Relaxed structures from a DFT study of Br on Te's site in Te (P3121)

They can include metastable forms and reference structures, such as a clean host or a free molecule. Learned potentials proposed many of the starting structures, and made any amorphous part.

A periodic cell (BrTe53, charge +1), relaxed in r2SCAN+rVV10:
54
Lattice="-13.4167 0 0 -6.7084 -11.6192 0 -6.7084 3.8731 11.8911" pbc="T T T"
Te -13.999 -8.835 0.014
Te -11.78 -4.985 0.033
Te -7.322 -4.914 0.009
Te -5.092 -1.062 0.004
Te -16.22 -4.983 0.086
Te -9.528 -1.026 0.06
Te -12.218 -7.754 1.997
Te -16.656 -7.672 1.977
Te -7.726 -7.744 1.952
Te -14.453 -3.852 2.01
Te -9.97 -3.917 2.016
Te -5.534 -3.838 1.984
Br -12.72 0.019 2.011
Te -7.683 0.02 2.004
Te -3.316 0.018 1.995
Te -13.978 -6.712 3.944
Te -9.464 -6.674 3.877
Te -18.449 -6.635 3.917
Te -16.237 -2.796 3.946
Te -9.478 1.025 3.919
Te -11.713 -2.898 3.985
Te -7.275 -2.794 3.951
Te -5.054 1.055 3.957
Te -14.279 1.232 4.16
Te -14.044 -8.854 5.938
Te -22.855 -8.833 5.925
Te -18.469 -8.755 5.925
Te -16.246 -4.923 5.947
Te -14.1 -0.985 5.946
Te -11.745 -4.956 5.962
Te -20.701 -4.919 5.952
Te -18.484 -1.063 5.976
Te -9.481 -1.004 5.973
Te -12.259 -7.787 7.928
Te -16.688 -7.717 7.904
Te -18.914 -3.861 7.936
Te -9.925 -3.854 7.943
Te -14.472 -3.849 7.924
Te -7.642 0.014 7.929
Te -12.286 0.057 7.941
Te -21.033 -7.733 7.965
Te -16.668 -0.002 7.977
Te -22.864 -6.764 9.894
Te -14.042 -6.787 9.892
Te -18.461 -6.689 9.882
Te -20.673 -2.846 9.893
Te -16.217 -2.826 9.884
Te -11.71 -2.789 9.881
Te -18.435 1.007 9.929
Te -14.032 1.097 9.918
Te -9.471 1.062 9.905
Te -7.621 2.608 11.641
Te -16.238 -4.957 11.879
Te -11.722 -4.84 11.868

A periodic cell (BrTe53, charge -1), relaxed in r2SCAN+rVV10:
54
Lattice="-13.4167 0 0 -6.7084 -11.6192 0 -6.7084 3.8731 11.8911" pbc="T T T"
Te -11.821 -4.898 0.009
Te -9.554 -1.04 0.02
Te -16.715 -7.68 1.938
Te -7.757 -7.717 1.945
Te -14.521 -3.81 1.912
Te -12.203 -7.708 1.978
Te -10.01 -3.856 2.017
Te -5.528 -3.841 1.97
Te -7.608 0.028 1.992
Te -3.146 0.002 1.953
Br -12.362 0.375 2.38
Te -18.476 -6.707 3.899
Te -13.974 -6.701 3.917
Te -9.507 -6.708 3.892
Te -16.287 -2.799 3.882
Te -7.287 -2.801 3.935
Te -4.982 1.017 3.898
Te -9.292 1.084 3.948
Te -11.775 -2.855 3.971
Te -14.224 1.24 4.184
Te -22.983 -8.876 5.919
Te -18.465 -8.794 5.929
Te -13.998 -8.846 5.92
Te -11.798 -4.952 5.94
Te -16.293 -4.873 5.888
Te -7.327 -4.905 5.934
Te -9.495 -1.01 5.933
Te -18.493 -1.024 5.971
Te -14.108 -0.96 5.969
Te -21.089 -7.754 7.924
Te -16.652 -7.721 7.909
Te -12.232 -7.743 7.935
Te -9.973 -3.856 7.923
Te -18.921 -3.828 7.923
Te -14.501 -3.806 7.901
Te -7.741 0.026 7.957
Te -16.653 0.062 7.98
Te -12.165 0.055 8.029
Te -16.261 -2.774 9.845
Te -9.723 0.96 9.836
Te -22.856 -6.771 9.889
Te -14.017 -6.831 9.941
Te -18.438 -6.727 9.859
Te -11.829 -2.902 9.864
Te -20.703 -2.824 9.876
Te -18.535 1.116 9.928
Te -14.048 1.105 9.922
Te -7.412 2.599 11.731
Te -11.842 -4.958 11.832
Te -9.681 -1.138 11.834
Te -20.711 -4.935 11.884
Te -16.27 -4.914 11.861
Te -14.075 -1.024 11.883
Te -11.766 2.796 11.862

A periodic cell (BrTe53, net moment 1 μB), relaxed in r2SCAN+rVV10:
54
Lattice="-13.4167 0 0 -6.7084 -11.6192 0 -6.7084 3.8731 11.8911" pbc="T T T"
Te -13.993 -8.827 0.007
Te -2.891 -4.992 0.009
Te -11.793 -4.932 0.023
Te -7.326 -4.91 0.014
Te -5.049 -1.073 0
Te -9.548 -1.034 0.06
Te -16.694 -7.7 1.965
Te -12.209 -7.738 1.986
Te -7.743 -7.734 1.96
Te -14.509 -3.853 1.954
Te -9.993 -3.887 2.022
Te -5.518 -3.848 1.991
Te -7.657 0.013 2.003
Te -3.222 0.016 1.98
Br -12.498 0.22 2.267
Te -18.458 -6.685 3.919
Te -13.978 -6.721 3.93
Te -9.487 -6.694 3.9
Te -16.259 -2.805 3.915
Te -9.401 1.042 3.935
Te -5.008 1.034 3.935
Te -11.754 -2.875 3.975
Te -7.271 -2.812 3.953
Te -14.214 1.236 4.184
Te -14.024 -8.858 5.929
Te -22.924 -8.847 5.94
Te -18.469 -8.79 5.941
Te -11.773 -4.954 5.949
Te -16.266 -4.902 5.924
Te -9.492 -1.033 5.94
Te -20.71 -4.922 5.952
Te -18.471 -1.045 5.978
Te -14.081 -0.963 5.961
Te -12.234 -7.78 7.918
Te -16.668 -7.732 7.907
Te -18.913 -3.854 7.94
Te -9.955 -3.867 7.936
Te -14.491 -3.827 7.911
Te -7.717 0.004 7.934
Te -21.072 -7.75 7.952
Te -16.651 0.028 7.973
Te -12.198 0.047 7.991
Te -9.632 0.984 9.836
Te -22.861 -6.771 9.904
Te -14.024 -6.808 9.898
Te -18.443 -6.719 9.876
Te -11.761 -2.856 9.886
Te -20.686 -2.843 9.891
Te -16.234 -2.795 9.868
Te -18.474 1.059 9.917
Te -14.015 1.092 9.929
Te -7.488 2.631 11.653
Te -16.247 -4.93 11.874
Te -11.779 -4.912 11.869

A periodic cell (BrTe116, charge +1), relaxed in r2SCAN+rVV10:
117
Lattice="11.1806 11.6192 5.9455 -11.1806 11.6192 -5.9455 -6.7084 11.6192 11.8911" pbc="T T T"
Br -10.494 11.614 -3.951
Te -5.058 8.777 -1.973
Te -7.307 12.648 -2
Te -5.068 16.531 -1.987
Te -9.539 16.551 -1.987
Te -0.904 21.992 -0.253
Te -5.063 6.702 -0.001
Te -0.599 6.729 -0.008
Te -7.286 10.612 -0.017
Te -2.812 10.594 -0.006
Te -9.522 14.49 0.001
Te -5.086 14.451 -0.027
Te -0.592 14.451 0.003
Te -7.31 18.33 0.002
Te -11.767 18.352 0.001
Te -2.804 18.245 0.073
Te -1.043 3.874 1.943
Te 3.429 3.896 1.978
Te -3.274 7.726 1.99
Te 1.182 7.755 1.98
Te -5.503 11.622 1.971
Te -1.035 11.621 1.984
Te 3.423 11.612 1.976
Te -12.118 15.498 1.994
Te -7.729 15.497 1.971
Te -3.296 15.503 1.961
Te 1.196 15.478 1.99
Te -1.039 19.347 2.004
Te 3.447 19.345 1.99
Te -14.42 19.364 1.997
Te -10.005 19.377 2.004
Te -5.535 19.351 1.992
Te -3.329 23.231 1.977
Te -2.805 4.961 3.887
Te -7.291 12.661 3.95
Te -5.061 8.776 3.973
Te -0.597 8.792 3.963
Te 3.854 8.786 3.97
Te 1.647 12.642 3.968
Te 6.105 12.648 3.96
Te -2.818 12.652 3.972
Te -9.538 16.526 3.965
Te -5.07 16.54 3.974
Te -0.591 16.503 3.974
Te 3.892 16.507 3.958
Te -11.796 20.413 3.989
Te -7.309 20.394 3.977
Te -2.839 20.4 3.968
Te 1.661 20.372 3.958
Te -5.102 24.269 3.955
Te -0.879 24.462 4.178
Te -7.29 10.589 5.918
Te 1.642 10.576 5.949
Te 6.076 10.579 5.947
Te 3.878 14.445 5.941
Te 8.341 14.442 5.93
Te -9.528 14.451 5.945
Te -7.298 18.32 5.945
Te -2.815 18.34 5.941
Te 1.66 18.342 5.931
Te -5.068 22.208 5.945
Te -7.315 26.072 5.936
Te -2.74 26.055 5.891
Te -2.813 10.59 5.956
Te -5.046 14.476 5.952
Te -0.581 14.451 5.963
Te -11.775 18.326 5.952
Te -14.028 22.219 5.975
Te -9.526 22.194 5.956
Te -0.654 22.287 5.987
Te -5.508 11.599 7.903
Te -1.032 11.614 7.945
Te 3.427 11.604 7.931
Te -7.743 15.472 7.935
Te -3.26 15.496 7.932
Te 1.212 15.497 7.932
Te 5.661 15.484 7.916
Te -5.515 19.349 7.93
Te -9.99 19.357 7.933
Te -1.022 19.381 7.91
Te 3.443 19.37 7.924
Te -12.233 23.237 7.928
Te -7.74 23.235 7.932
Te -3.291 23.236 7.939
Te 1.19 23.254 7.934
Te -9.987 27.114 7.925
Te -5.541 27.095 7.922
Te -7.363 12.558 9.851
Te -2.818 12.634 9.933
Te 1.649 12.635 9.92
Te -9.536 16.512 9.906
Te -5.048 16.519 9.931
Te -0.562 16.535 9.919
Te 3.885 16.529 9.904
Te -7.301 20.405 9.901
Te -2.824 20.396 9.898
Te 1.657 20.404 9.904
Te -9.531 24.272 9.904
Te -5.079 24.277 9.921
Te -0.593 24.276 9.918
Te -7.287 28.141 9.929
Te -2.787 28.102 9.894
Te -5.046 31.98 9.905
Te -5.045 14.478 11.905
Te -0.584 14.467 11.895
Te -2.819 18.335 11.87
Te 6.13 18.33 11.897
Te 1.68 18.366 11.9
Te -5.069 22.203 11.888
Te -0.612 22.194 11.873
Te -2.819 26.062 11.891
Te -5.029 29.916 11.894
Te 3.535 19.358 13.845
Te 1.174 23.236 13.85
Te -1.078 19.385 13.878
Te -1.031 27.095 13.87
Te 1.723 20.414 15.891

A periodic cell (BrTe116, charge -1), relaxed in r2SCAN+rVV10:
117
Lattice="11.1806 11.6192 5.9455 -11.1806 11.6192 -5.9455 -6.7084 11.6192 11.8911" pbc="T T T"
Br -10.188 12.003 -3.419
Te -5.045 8.773 -1.973
Te -7.089 12.691 -1.955
Te -9.531 16.51 -1.987
Te -5.096 16.464 -1.989
Te -0.613 22.014 -0.088
Te -5.051 6.714 0.009
Te -0.595 6.7 0
Te -7.229 10.631 -0.005
Te -2.799 10.589 0.006
Te -5.062 14.378 -0.007
Te -9.526 14.469 0.016
Te -0.606 14.468 0.02
Te -2.905 18.244 -0.031
Te -11.76 18.33 0.002
Te -7.313 18.302 0.006
Te -1.052 19.365 1.919
Te -3.135 23.152 1.885
Te -1.064 3.874 1.994
Te 3.427 3.872 1.967
Te -3.258 7.734 2.001
Te 1.227 7.719 1.963
Te -5.464 11.615 2.01
Te -1.019 11.615 1.994
Te 3.441 11.597 1.98
Te -12.222 15.488 1.993
Te -7.719 15.473 1.98
Te -3.293 15.478 1.996
Te 1.196 15.491 1.99
Te -5.511 19.329 1.979
Te -14.515 19.401 2.035
Te -10.014 19.375 2
Te 3.419 19.362 1.989
Te -2.853 4.939 3.948
Te -9.538 16.513 3.949
Te -2.813 20.395 3.92
Te -4.995 24.212 3.899
Te 3.892 8.74 3.969
Te -5.053 8.765 3.986
Te -0.562 8.752 3.96
Te -7.29 12.623 3.972
Te -2.803 12.637 3.984
Te 1.657 12.636 3.963
Te 6.141 12.61 3.968
Te -5.074 16.495 3.978
Te 3.9 16.509 3.96
Te -0.577 16.55 3.956
Te -11.812 20.422 3.981
Te -7.281 20.375 3.97
Te 1.659 20.408 3.961
Te -0.856 24.521 4.249
Te 6.153 10.54 5.938
Te 1.656 10.573 5.941
Te 8.354 14.435 5.943
Te -9.53 14.457 5.942
Te -0.585 14.491 5.941
Te 3.885 14.451 5.942
Te -11.778 18.341 5.941
Te -7.303 18.317 5.949
Te -2.838 18.333 5.906
Te 1.656 18.365 5.913
Te -9.5 22.184 5.931
Te -5.044 22.207 5.918
Te -7.308 26.069 5.934
Te -2.81 10.565 5.965
Te -5.066 14.427 5.955
Te -14.048 22.24 6.011
Te -0.669 22.301 6.01
Te -2.899 26.076 5.957
Te -5.542 11.555 7.929
Te -1.05 11.617 7.95
Te 3.461 11.598 7.918
Te -7.751 15.481 7.927
Te -3.294 15.469 7.934
Te 1.192 15.51 7.928
Te 5.673 15.478 7.918
Te -5.504 19.337 7.926
Te -9.985 19.352 7.923
Te -1.064 19.362 7.904
Te 3.426 19.379 7.924
Te -12.143 23.22 7.911
Te -7.715 23.22 7.919
Te -3.306 23.25 7.948
Te -10.015 27.083 7.912
Te 1.17 23.252 7.962
Te -5.582 27.119 7.953
Te -7.325 12.498 9.944
Te -2.851 12.626 9.941
Te 1.676 12.629 9.9
Te -5.096 16.448 9.93
Te -9.54 16.502 9.91
Te -0.629 16.514 9.899
Te 3.884 16.512 9.904
Te -7.29 20.371 9.904
Te -2.838 20.367 9.903
Te 1.612 20.371 9.898
Te -9.495 24.256 9.904
Te -5.099 24.275 9.926
Te -7.358 28.163 9.943
Te -2.836 28.158 9.896
Te -0.614 24.254 9.951
Te -5.234 32.082 9.984
Te 1.599 18.28 11.849
Te -5.109 14.424 11.888
Te -0.611 14.439 11.86
Te -2.831 18.314 11.885
Te 6.116 18.345 11.938
Te -5.062 22.196 11.896
Te -0.588 22.186 11.914
Te 3.859 22.16 11.88
Te -2.828 26.085 11.885
Te -5.093 29.971 11.903
Te -0.978 19.329 13.912
Te 3.354 19.319 13.869
Te 1.237 23.215 13.892
Te -1.03 27.091 13.869
Te 1.493 20.279 15.809

A periodic cell (BrTe116, net moment 1 μB), relaxed in r2SCAN+rVV10:
117
Lattice="11.1806 11.6192 5.9455 -11.1806 11.6192 -5.9455 -6.7084 11.6192 11.8911" pbc="T T T"
Br -10.323 11.808 -3.643
Te -5.06 8.779 -1.974
Te -7.199 12.683 -1.965
Te -9.537 16.529 -1.987
Te -5.084 16.498 -1.983
Te -0.745 22.044 -0.219
Te -5.058 6.712 0.002
Te -0.597 6.719 -0.008
Te -7.264 10.624 -0.012
Te -2.81 10.594 -0.001
Te -5.078 14.415 -0.013
Te -9.526 14.477 0.01
Te -0.599 14.462 0.012
Te -11.764 18.342 -0.001
Te -7.311 18.324 0.003
Te -2.859 18.255 0.009
Te -3.233 23.211 1.94
Te -1.051 3.875 1.965
Te 3.426 3.882 1.972
Te -3.268 7.735 1.993
Te 1.2 7.736 1.971
Te -5.491 11.618 1.991
Te -1.031 11.621 1.987
Te 3.427 11.608 1.978
Te -12.172 15.494 1.994
Te -7.726 15.492 1.977
Te -3.296 15.486 1.979
Te 1.192 15.488 1.991
Te -5.523 19.347 1.983
Te -14.47 19.379 2.009
Te -10.012 19.378 2.003
Te -1.053 19.355 1.951
Te 3.423 19.364 1.986
Te -2.827 4.947 3.918
Te -2.828 20.398 3.939
Te -5.044 24.246 3.928
Te -5.057 8.771 3.977
Te -0.584 8.777 3.961
Te 3.877 8.771 3.969
Te -7.296 12.647 3.96
Te -2.813 12.649 3.976
Te 1.649 12.646 3.966
Te 6.123 12.634 3.962
Te -9.542 16.524 3.955
Te -5.069 16.523 3.973
Te -0.588 16.526 3.968
Te 3.89 16.514 3.955
Te -11.808 20.418 3.985
Te -7.297 20.391 3.971
Te 1.65 20.393 3.962
Te -0.834 24.485 4.201
Te -7.305 10.566 5.922
Te 1.648 10.58 5.944
Te 6.124 10.569 5.943
Te 8.346 14.447 5.934
Te -9.538 14.46 5.94
Te -5.06 14.459 5.948
Te 3.883 14.454 5.94
Te -11.781 18.335 5.946
Te -7.307 18.326 5.942
Te -2.832 18.34 5.919
Te 1.652 18.354 5.921
Te -9.52 22.192 5.942
Te -5.056 22.21 5.934
Te -7.31 26.073 5.935
Te -2.821 26.069 5.927
Te -2.808 10.581 5.956
Te -0.581 14.474 5.953
Te -14.052 22.24 5.998
Te -0.653 22.288 5.998
Te -5.511 11.581 7.895
Te 3.442 11.606 7.922
Te -7.759 15.489 7.918
Te -3.282 15.486 7.927
Te 1.2 15.506 7.933
Te 5.668 15.486 7.916
Te -5.516 19.343 7.927
Te -9.994 19.359 7.928
Te -1.053 19.369 7.907
Te 3.434 19.372 7.92
Te -12.2 23.234 7.926
Te -7.735 23.231 7.924
Te -3.296 23.247 7.943
Te 1.181 23.256 7.949
Te -10.004 27.104 7.917
Te -5.562 27.112 7.937
Te -1.044 11.619 7.95
Te -7.334 12.548 9.877
Te -2.842 12.636 9.935
Te 1.663 12.636 9.909
Te -9.541 16.514 9.904
Te -5.08 16.482 9.921
Te -0.604 16.522 9.91
Te 3.887 16.52 9.903
Te -7.301 20.394 9.901
Te -2.836 20.383 9.901
Te 1.631 20.388 9.894
Te -9.519 24.267 9.904
Te -5.092 24.278 9.92
Te -0.605 24.269 9.936
Te -2.815 28.128 9.894
Te -7.326 28.151 9.933
Te -5.13 32.039 9.926
Te -5.076 14.458 11.898
Te -0.601 14.45 11.881
Te -2.83 18.328 11.878
Te 1.623 18.314 11.859
Te 6.12 18.341 11.914
Te -5.07 22.202 11.89
Te -0.606 22.185 11.889
Te -2.83 26.074 11.889
Te -5.062 29.952 11.889
Te 3.399 19.334 13.857
Te -1.022 19.354 13.892
Te 1.198 23.222 13.865
Te -1.034 27.093 13.869
Te 1.56 20.324 15.825

A periodic cell (BrTe53, charge +1), relaxed in HSE06:
54
Lattice="-13.4167 0 0 -6.7084 -11.6192 0 -6.7084 3.8731 11.8911" pbc="T T T"
Te -13.981 -8.803 0.016
Te -11.755 -4.949 0.043
Te -7.299 -4.889 0.011
Te -9.49 -1.019 0.048
Te -5.073 -1.027 0.007
Te -16.199 -4.945 0.089
Te -7.765 -7.744 1.938
Te -12.253 -7.758 1.993
Te -16.688 -7.666 1.967
Te -14.492 -3.864 2.027
Te -9.995 -3.923 2.022
Te -5.569 -3.836 1.984
Br -12.802 0.014 2.012
Te -7.735 0.018 2.001
Te -3.355 0.018 1.992
Te -18.435 -6.665 3.916
Te -13.964 -6.737 3.946
Te -9.448 -6.711 3.882
Te -9.453 1.026 3.937
Te -11.691 -2.921 3.988
Te -16.224 -2.826 3.96
Te -7.261 -2.825 3.953
Te -5.043 1.023 3.957
Te -14.287 1.228 4.17
Te -22.811 -8.818 5.91
Te -14.019 -8.811 5.931
Te -18.454 -8.716 5.921
Te -20.677 -4.882 5.951
Te -16.226 -4.884 5.952
Te -11.724 -4.918 5.967
Te -18.465 -1.026 5.973
Te -9.46 -0.954 5.973
Te -14.079 -0.924 5.974
Te -12.284 -7.807 7.913
Te -16.724 -7.712 7.898
Te -18.948 -3.861 7.935
Te -14.499 -3.851 7.925
Te -9.963 -3.86 7.936
Te -7.667 0.023 7.93
Te -12.319 0.071 7.947
Te -21.065 -7.745 7.954
Te -16.703 -0.01 7.97
Te -22.847 -6.802 9.892
Te -14.032 -6.844 9.86
Te -18.453 -6.726 9.881
Te -20.656 -2.879 9.902
Te -16.204 -2.859 9.889
Te -11.696 -2.831 9.881
Te -18.416 0.973 9.932
Te -9.426 1.048 9.92
Te -14.016 1.061 9.924
Te -7.626 2.604 11.623
Te -16.224 -4.927 11.874
Te -25.118 -4.82 11.87

A periodic cell (BrTe53, net moment 1 μB), relaxed in HSE06:
54
Lattice="-13.4167 0 0 -6.7084 -11.6192 0 -6.7084 3.8731 11.8911" pbc="T T T"
Te -13.977 -8.796 0.007
Te -2.863 -4.952 0.006
Te -11.769 -4.893 0.021
Te -7.296 -4.884 0.018
Te -5.013 -1.035 0.001
Te -9.504 -1.018 0.054
Te -16.722 -7.712 1.964
Te -12.249 -7.748 1.977
Te -7.787 -7.735 1.954
Te -14.542 -3.86 1.958
Te -10.031 -3.893 2.014
Te -5.553 -3.854 1.989
Te -7.7 0.004 1.991
Te -3.261 0.01 1.966
Br -12.564 0.233 2.329
Te -13.969 -6.755 3.929
Te -18.437 -6.717 3.922
Te -9.477 -6.736 3.912
Te -16.235 -2.837 3.925
Te -9.37 1.036 3.943
Te -4.983 1.008 3.93
Te -11.739 -2.918 3.978
Te -7.253 -2.841 3.953
Te -14.214 1.244 4.194
Te -22.895 -8.818 5.945
Te -13.987 -8.823 5.923
Te -18.449 -8.747 5.945
Te -16.238 -4.872 5.932
Te -9.484 -0.996 5.926
Te -20.686 -4.887 5.952
Te -11.753 -4.929 5.952
Te -18.442 -1.002 5.973
Te -14.063 -0.903 5.989
Te -21.121 -7.76 7.946
Te -12.248 -7.793 7.902
Te -16.695 -7.736 7.907
Te -18.957 -3.857 7.931
Te -10.005 -3.875 7.929
Te -14.521 -3.829 7.908
Te -7.787 -0.004 7.939
Te -16.709 0.029 7.971
Te -12.254 0.046 7.971
Te -9.608 0.947 9.848
Te -22.86 -6.796 9.905
Te -18.426 -6.751 9.875
Te -13.996 -6.846 9.866
Te -20.675 -2.876 9.894
Te -11.744 -2.892 9.888
Te -16.218 -2.83 9.875
Te -18.476 1.043 9.918
Te -13.983 1.053 9.929
Te -7.455 2.669 11.639
Te -25.169 -4.885 11.88
Te -16.227 -4.9 11.87

A periodic cell (BrTe53, charge -1), relaxed in HSE06:
54
Lattice="-13.4167 0 0 -6.7084 -11.6192 0 -6.7084 3.8731 11.8911" pbc="T T T"
Te -7.321 -4.866 0.011
Te -11.794 -4.838 0.009
Te -9.499 -1.012 0.041
Te -16.76 -7.721 1.935
Te -7.817 -7.731 1.944
Te -14.567 -3.823 1.895
Te -3.175 -0.015 1.909
Te -12.251 -7.728 1.955
Te -10.069 -3.862 2.011
Te -5.565 -3.848 1.976
Te -7.646 0.008 1.968
Br -12.398 0.41 2.505
Te -9.503 -6.75 3.914
Te -18.447 -6.74 3.907
Te -13.967 -6.74 3.909
Te -16.249 -2.828 3.883
Te -7.262 -2.832 3.941
Te -4.943 0.995 3.883
Te -9.257 1.069 3.94
Te -11.783 -2.89 3.97
Te -14.225 1.261 4.198
Te -22.972 -8.831 5.946
Te -13.951 -8.799 5.914
Te -18.428 -8.75 5.937
Te -11.778 -4.918 5.939
Te -7.292 -4.871 5.939
Te -16.255 -4.848 5.903
Te -9.478 -0.974 5.899
Te -18.449 -0.963 5.965
Te -14.085 -0.888 5.976
Te -21.151 -7.773 7.914
Te -12.254 -7.759 7.926
Te -16.666 -7.732 7.897
Te -10.043 -3.866 7.918
Te -18.979 -3.84 7.915
Te -14.551 -3.824 7.894
Te -12.239 0.026 7.982
Te -7.843 0.013 7.951
Te -16.741 0.072 7.974
Te -9.732 0.909 9.822
Te -13.99 -6.869 9.919
Te -22.857 -6.799 9.894
Te -18.415 -6.765 9.851
Te -20.696 -2.854 9.88
Te -11.81 -2.945 9.878
Te -16.243 -2.804 9.852
Te -18.553 1.131 9.947
Te -13.999 1.062 9.922
Te -7.328 2.635 11.73
Te -9.651 -1.08 11.835
Te -20.688 -4.904 11.878
Te -16.243 -4.882 11.852
Te -11.815 -4.941 11.855
Te -11.703 2.841 11.869

A periodic cell (BrTe53, charge +1), relaxed in DD-RSH-CAM:
54
Lattice="-13.4167 0 0 -6.7084 -11.6192 0 -6.7084 3.8731 11.8911" pbc="T T T"
Te -13.993 -8.822 0.016
Te -11.771 -4.968 0.039
Te -7.314 -4.907 0.011
Te -9.495 -1.037 0.039
Te -5.084 -1.049 0.007
Te -16.215 -4.971 0.089
Te -7.741 -7.743 1.946
Te -12.231 -7.756 1.994
Te -16.669 -7.67 1.971
Te -14.47 -3.861 2.018
Te -9.976 -3.918 2.02
Te -5.548 -3.836 1.985
Br -12.763 0.018 2.012
Te -7.713 0.019 2.003
Te -3.336 0.019 1.995
Te -13.974 -6.721 3.944
Te -9.459 -6.684 3.878
Te -18.444 -6.647 3.92
Te -9.452 1.041 3.945
Te -11.704 -2.913 3.989
Te -16.23 -2.804 3.955
Te -7.269 -2.805 3.953
Te -5.052 1.044 3.956
Te -14.284 1.232 4.167
Te -22.83 -8.834 5.909
Te -14.033 -8.835 5.934
Te -18.469 -8.74 5.928
Te -16.238 -4.907 5.949
Te -20.692 -4.903 5.952
Te -11.741 -4.941 5.966
Te -18.478 -1.049 5.974
Te -14.093 -0.958 5.963
Te -9.47 -0.99 5.968
Te -12.27 -7.796 7.918
Te -16.701 -7.713 7.898
Te -18.926 -3.86 7.935
Te -9.94 -3.857 7.938
Te -14.481 -3.848 7.924
Te -7.652 0.018 7.925
Te -12.298 0.064 7.946
Te -21.047 -7.738 7.96
Te -16.679 -0.007 7.972
Te -22.853 -6.772 9.898
Te -14.044 -6.814 9.872
Te -18.462 -6.705 9.881
Te -20.666 -2.858 9.899
Te -16.211 -2.838 9.887
Te -11.705 -2.806 9.881
Te -18.431 0.994 9.925
Te -14.023 1.083 9.923
Te -9.45 1.06 9.912
Te -7.627 2.602 11.634
Te -16.234 -4.949 11.876
Te -11.716 -4.832 11.866

A periodic cell (BrTe53, net moment 1 μB), relaxed in DD-RSH-CAM:
54
Lattice="-13.4167 0 0 -6.7084 -11.6192 0 -6.7084 3.8731 11.8911" pbc="T T T"
Te -13.991 -8.816 0.008
Te -2.878 -4.977 0.005
Te -11.786 -4.915 0.021
Te -7.315 -4.902 0.017
Te -9.508 -1.041 0.038
Te -16.702 -7.705 1.964
Te -12.224 -7.744 1.98
Te -7.761 -7.733 1.958
Te -14.519 -3.856 1.955
Te -10.008 -3.888 2.015
Te -5.532 -3.851 1.99
Te -7.68 0.008 1.997
Te -3.243 0.011 1.973
Br -12.535 0.233 2.298
Te -18.448 -6.698 3.922
Te -13.976 -6.734 3.927
Te -9.484 -6.708 3.904
Te -16.248 -2.817 3.92
Te -4.996 1.026 3.933
Te -11.745 -2.905 3.982
Te -7.263 -2.821 3.953
Te -9.372 1.053 3.954
Te -14.217 1.242 4.191
Te -22.905 -8.842 5.937
Te -18.464 -8.77 5.948
Te -14.007 -8.846 5.923
Te -16.253 -4.892 5.928
Te -9.496 -1.021 5.934
Te -11.77 -4.951 5.953
Te -20.702 -4.908 5.952
Te -18.46 -1.027 5.976
Te -14.078 -0.936 5.984
Te -12.236 -7.786 7.909
Te -16.675 -7.734 7.908
Te -18.931 -3.855 7.932
Te -9.978 -3.872 7.931
Te -14.501 -3.826 7.908
Te -7.753 -0.002 7.934
Te -21.093 -7.754 7.952
Te -16.678 0.03 7.973
Te -12.217 0.05 7.988
Te -9.621 0.972 9.843
Te -22.864 -6.773 9.905
Te -14.01 -6.827 9.886
Te -18.435 -6.728 9.875
Te -20.682 -2.857 9.891
Te -11.755 -2.869 9.886
Te -16.226 -2.809 9.871
Te -18.486 1.059 9.915
Te -14 1.074 9.929
Te -7.476 2.645 11.647
Te -16.239 -4.922 11.873
Te -11.768 -4.898 11.872
Te -11.741 2.814 11.888

A periodic cell (BrTe53, charge -1), relaxed in DD-RSH-CAM:
54
Lattice="-13.4167 0 0 -6.7084 -11.6192 0 -6.7084 3.8731 11.8911" pbc="T T T"
Te -11.813 -4.867 0.012
Te -7.348 -4.885 0.005
Te -9.5 -1.045 0.007
Te -16.731 -7.698 1.934
Te -7.786 -7.725 1.946
Te -14.535 -3.816 1.905
Te -3.163 -0.008 1.934
Te -12.222 -7.719 1.961
Te -10.033 -3.854 2.012
Te -5.543 -3.844 1.974
Te -7.626 0.018 1.982
Br -12.381 0.396 2.448
Te -18.462 -6.722 3.902
Te -13.969 -6.715 3.909
Te -9.508 -6.721 3.9
Te -16.266 -2.81 3.88
Te -7.274 -2.815 3.941
Te -4.967 1.01 3.894
Te -11.777 -2.881 3.978
Te -9.271 1.088 3.955
Te -14.229 1.248 4.194
Te -22.97 -8.864 5.924
Te -18.455 -8.769 5.938
Te -13.977 -8.827 5.914
Te -16.275 -4.864 5.896
Te -11.794 -4.944 5.943
Te -7.312 -4.893 5.936
Te -9.493 -0.997 5.918
Te -18.47 -1 5.967
Te -14.103 -0.924 5.985
Te -21.116 -7.761 7.924
Te -12.237 -7.755 7.932
Te -16.655 -7.73 7.902
Te -10.008 -3.862 7.918
Te -18.947 -3.833 7.916
Te -14.521 -3.811 7.894
Te -7.79 0.02 7.948
Te -12.195 0.047 8.012
Te -16.696 0.07 7.976
Te -16.254 -2.788 9.847
Te -9.726 0.942 9.831
Te -22.857 -6.774 9.892
Te -14.008 -6.849 9.931
Te -18.425 -6.74 9.854
Te -11.824 -2.915 9.869
Te -20.702 -2.835 9.876
Te -18.549 1.128 9.938
Te -14.028 1.083 9.921
Te -7.383 2.611 11.733
Te -11.83 -4.945 11.84
Te -9.672 -1.109 11.835
Te -20.705 -4.924 11.88
Te -16.257 -4.908 11.858
Te -11.735 2.811 11.859
